Relaxed structures: Ta3WCo8

In Ta3WCo8, one Ta atom in 9 (next to 12 Co, 1 Ta and 3 W) was replaced by Ti, Nb or Hf. All runs used one cell of 36 atoms, in which the atoms and the lattice relaxed.

Ta3WCo8 (P3m1), relaxed in r2SCAN:
{"group": "P3m1", "cell": {"a": 4.69, "c": 7.669}, "sites": [["Co", "1a", 0, 0, 0.0004], ["Co", "1a", 0, 0, 0.5], ["Co", "3d", 0.1671, 0.3342, 0.7488], ["Co", "3d", 0.3357, 0.1678, 0.2508], ["Ta", "1b", "1/3", "2/3", 0.0688], ["Ta", "1b", "1/3", "2/3", 0.4397], ["Ta", "1c", "2/3", "1/3", 0.9268], ["W", "1c", "2/3", "1/3", 0.5656]]}

Ta3WCo8 (P3m1), relaxed in HSE06:
{"group": "P3m1", "cell": {"a": 4.668, "c": 7.694}, "sites": [["Co", "1a", 0, 0, 0.0003], ["Co", "1a", 0, 0, 0.4999], ["Co", "3d", 0.1662, 0.3324, 0.2531], ["Co", "3d", 0.334, 0.167, 0.7489], ["Ta", "1b", "1/3", "2/3", 0.5635], ["Ta", "1b", "1/3", "2/3", 0.925], ["Ta", "1c", "2/3", "1/3", 0.0766], ["W", "1c", "2/3", "1/3", 0.4288]]}

Ti substituting for Ta (next to 12 Co, 1 Ta and 3 W) in Ta3WCo8 (P3m1), 1 in 9, relaxed in r2SCAN:
{"group": "P31m", "cell": {"a": 8.115, "c": 7.661}, "sites": [["Co", "3c", 0, 0.4992, 0.2507], ["Co", "3c", 0, 0.6677, 0.4998], ["Co", "3c", 0, 0.668, 0.9999], ["Co", "3c", 0, 0.8345, 0.7478], ["Co", "6d", 0.165, 0.3329, 0.2512], ["Co", "6d", 0.1669, 0.6665, 0.7486], ["Ta", "1a", 0, 0, 0.0727], ["Ta", "2b", "1/3", "2/3", 0.0696], ["Ta", "2b", "1/3", "2/3", 0.4408], ["Ta", "3c", 0, 0.3338, 0.9264], ["Ti", "1a", 0, 0, 0.4392], ["W", "3c", 0, 0.3315, 0.5647]]}

Ti substituting for Ta (next to 12 Co, 1 Ta and 3 W) in Ta3WCo8 (P3m1), 1 in 9, relaxed in PBEsol:
{"group": "P31m", "cell": {"a": 8.093, "c": 7.626}, "sites": [["Co", "3c", 0, 0.1651, 0.7481], ["Co", "3c", 0, 0.332, 0.4995], ["Co", "3c", 0, 0.3323, 0.0002], ["Co", "3c", 0, 0.5011, 0.251], ["Co", "6d", 0.1648, 0.8319, 0.2512], ["Co", "6d", 0.1673, 0.5008, 0.7486], ["Ta", "1a", 0, 0, 0.0717], ["Ta", "2b", "1/3", "2/3", 0.068], ["Ta", "2b", "1/3", "2/3", 0.441], ["Ta", "3c", 0, 0.6664, 0.9276], ["Ti", "1a", 0, 0, 0.4399], ["W", "3c", 0, 0.6686, 0.564]]}

Ti substituting for Ta (next to 12 Co, 1 Ta and 3 W) in Ta3WCo8 (P3m1), 1 in 9, relaxed in HSE06:
{"group": "P31m", "cell": {"a": 8.074, "c": 7.689}, "sites": [["Co", "3c", 0, 0.1662, 0.2552], ["Co", "3c", 0, 0.3309, 0.0005], ["Co", "3c", 0, 0.3336, 0.5002], ["Co", "3c", 0, 0.4999, 0.7498], ["Co", "6d", 0.1658, 0.833, 0.748], ["Co", "6d", 0.1663, 0.4995, 0.253], ["Ta", "1a", 0, 0, 0.9216], ["Ta", "2b", "1/3", "2/3", 0.561], ["Ta", "2b", "1/3", "2/3", 0.9236], ["Ta", "3c", 0, 0.6652, 0.0767], ["Ti", "1a", 0, 0, 0.5662], ["W", "3c", 0, 0.6713, 0.43]]}

Nb substituting for Ta (next to 12 Co, 1 Ta and 3 W) in Ta3WCo8 (P3m1), 1 in 9, relaxed in r2SCAN:
{"group": "P31m", "cell": {"a": 8.126, "c": 7.669}, "sites": [["Co", "3c", 0, 0.1663, 0.7498], ["Co", "3c", 0, 0.3338, 0.5001], ["Co", "3c", 0, 0.3339, 0.0005], ["Co", "3c", 0, 0.5012, 0.2511], ["Co", "6d", 0.166, 0.8316, 0.2502], ["Co", "6d", 0.167, 0.5005, 0.7487], ["Nb", "1a", 0, 0, 0.4393], ["Ta", "1a", 0, 0, 0.07], ["Ta", "2b", "1/3", "2/3", 0.0687], ["Ta", "2b", "1/3", "2/3", 0.44], ["Ta", "3c", 0, 0.6667, 0.9266], ["W", "3c", 0, 0.6676, 0.5652]]}

Nb substituting for Ta (next to 12 Co, 1 Ta and 3 W) in Ta3WCo8 (P3m1), 1 in 9, relaxed in PBEsol:
{"group": "P31m", "cell": {"a": 8.103, "c": 7.634}, "sites": [["Co", "3c", 0, 0.1659, 0.2502], ["Co", "3c", 0, 0.3335, 0.5001], ["Co", "3c", 0, 0.3338, 0.9994], ["Co", "3c", 0, 0.5015, 0.7487], ["Co", "6d", 0.1656, 0.8314, 0.7496], ["Co", "6d", 0.1674, 0.5009, 0.2513], ["Nb", "1a", 0, 0, 0.5602], ["Ta", "1a", 0, 0, 0.9312], ["Ta", "2b", "1/3", "2/3", 0.5598], ["Ta", "2b", "1/3", "2/3", 0.9328], ["Ta", "3c", 0, 0.6667, 0.0722], ["W", "3c", 0, 0.6676, 0.4355]]}

Nb substituting for Ta (next to 12 Co, 1 Ta and 3 W) in Ta3WCo8 (P3m1), 1 in 9, relaxed in HSE06:
{"group": "P31m", "cell": {"a": 8.085, "c": 7.696}, "sites": [["Co", "3c", 0, 0.1669, 0.7472], ["Co", "3c", 0, 0.3333, 0.9996], ["Co", "3c", 0, 0.3342, 0.4996], ["Co", "3c", 0, 0.5005, 0.2511], ["Co", "6d", 0.1662, 0.4995, 0.7466], ["Co", "6d", 0.1665, 0.8323, 0.2504], ["Nb", "1a", 0, 0, 0.4338], ["Ta", "1a", 0, 0, 0.0739], ["Ta", "2b", "1/3", "2/3", 0.0747], ["Ta", "2b", "1/3", "2/3", 0.4373], ["Ta", "3c", 0, 0.6658, 0.925], ["W", "3c", 0, 0.6689, 0.5729]]}

Hf substituting for Ta (next to 12 Co, 1 Ta and 3 W) in Ta3WCo8 (P3m1), 1 in 9, relaxed in r2SCAN:
{"group": "P31m", "cell": {"a": 8.139, "c": 7.684}, "sites": [["Co", "3c", 0, 0.1669, 0.2491], ["Co", "3c", 0, 0.335, 0.5], ["Co", "3c", 0, 0.335, 0.9999], ["Co", "3c", 0, 0.5014, 0.7484], ["Co", "6d", 0.1662, 0.8314, 0.7513], ["Co", "6d", 0.1672, 0.5004, 0.2513], ["Hf", "1a", 0, 0, 0.5598], ["Ta", "1a", 0, 0, 0.9344], ["Ta", "2b", "1/3", "2/3", 0.561], ["Ta", "2b", "1/3", "2/3", 0.9312], ["Ta", "3c", 0, 0.6668, 0.0724], ["W", "3c", 0, 0.6604, 0.4321]]}

Hf substituting for Ta (next to 12 Co, 1 Ta and 3 W) in Ta3WCo8 (P3m1), 1 in 9, relaxed in PBEsol:
{"group": "P31m", "cell": {"a": 8.117, "c": 7.647}, "sites": [["Co", "3c", 0, 0.1663, 0.2494], ["Co", "3c", 0, 0.3342, 0.9996], ["Co", "3c", 0, 0.3354, 0.5004], ["Co", "3c", 0, 0.5016, 0.7488], ["Co", "6d", 0.166, 0.8311, 0.7508], ["Co", "6d", 0.1676, 0.5007, 0.251], ["Hf", "1a", 0, 0, 0.5603], ["Ta", "1a", 0, 0, 0.9364], ["Ta", "2b", "1/3", "2/3", 0.5602], ["Ta", "2b", "1/3", "2/3", 0.9324], ["Ta", "3c", 0, 0.6664, 0.0713], ["W", "3c", 0, 0.661, 0.433]]}

Hf substituting for Ta (next to 12 Co, 1 Ta and 3 W) in Ta3WCo8 (P3m1), 1 in 9, relaxed in HSE06:
{"group": "P31m", "cell": {"a": 8.099, "c": 7.72}, "sites": [["Co", "3c", 0, 0.1679, 0.2508], ["Co", "3c", 0, 0.3343, 0.5007], ["Co", "3c", 0, 0.3368, 0.0012], ["Co", "3c", 0, 0.501, 0.749], ["Co", "6d", 0.1663, 0.5002, 0.2541], ["Co", "6d", 0.1669, 0.8323, 0.7528], ["Hf", "1a", 0, 0, 0.5597], ["Ta", "1a", 0, 0, 0.9248], ["Ta", "2b", "1/3", "2/3", 0.5669], ["Ta", "2b", "1/3", "2/3", 0.9271], ["Ta", "3c", 0, 0.6693, 0.0717], ["W", "3c", 0, 0.6581, 0.4219]]}
